Relaxed structures: CoCu3Al3

Biaxial strain was applied to CoCu3Al3 in the (100) plane. Positive strain is tensile. Indices refer to the conventional cell of the ordered crystal (Imm2). The atoms and the rest of the lattice relaxed, so that the only stress is the imposed one.

CoCu3Al3 (Imm2), +0.75% biaxial strain in the (100) plane, relaxed in PBEsol (Quantum ESPRESSO) (doubtful):
{"group": "Imm2", "cell": {"a": 2.757, "b": 3.446, "c": 18.343}, "sites": [["Al", "2a", 0, 0, 0.1389], ["Al", "2a", 0, 0, 0.4251], ["Al", "2a", 0, 0, 0.7267], ["Co", "2a", 0, 0, 0.2802], ["Cu", "2a", 0, 0, 0.5712], ["Cu", "2a", 0, 0, 0.8583], ["Cu", "2a", 0, 0, 0.9995]]}

CoCu3Al3 (Imm2), +1.5% biaxial strain in the (100) plane, relaxed in PBEsol (Quantum ESPRESSO) (doubtful):
{"group": "Imm2", "cell": {"a": 2.738, "b": 3.472, "c": 18.48}, "sites": [["Al", "2a", 0, 0, 0.1389], ["Al", "2a", 0, 0, 0.4251], ["Al", "2a", 0, 0, 0.7271], ["Co", "2a", 0, 0, 0.2801], ["Cu", "2a", 0, 0, 0.5712], ["Cu", "2a", 0, 0, 0.8583], ["Cu", "2a", 0, 0, 0.9994]]}

CoCu3Al3 (Imm2), +2.25% biaxial strain in the (100) plane, relaxed in PBEsol (Quantum ESPRESSO) (doubtful):
{"group": "Imm2", "cell": {"a": 2.721, "b": 3.498, "c": 18.616}, "sites": [["Al", "2a", 0, 0, 0.1388], ["Al", "2a", 0, 0, 0.425], ["Al", "2a", 0, 0, 0.7275], ["Co", "2a", 0, 0, 0.2801], ["Cu", "2a", 0, 0, 0.5711], ["Cu", "2a", 0, 0, 0.8583], ["Cu", "2a", 0, 0, 0.9992]]}

CoCu3Al3 (Imm2), +2.25% biaxial strain in the (100) plane, other dimensions held, relaxed in PBEsol (Quantum ESPRESSO) (doubtful):
{"group": "Imm2", "cell": {"a": 2.778, "b": 3.498, "c": 18.616}, "sites": [["Al", "2a", 0, 0, 0.1389], ["Al", "2a", 0, 0, 0.4248], ["Al", "2a", 0, 0, 0.7275], ["Co", "2a", 0, 0, 0.2799], ["Cu", "2a", 0, 0, 0.5711], ["Cu", "2a", 0, 0, 0.8584], ["Cu", "2a", 0, 0, 0.9994]]}
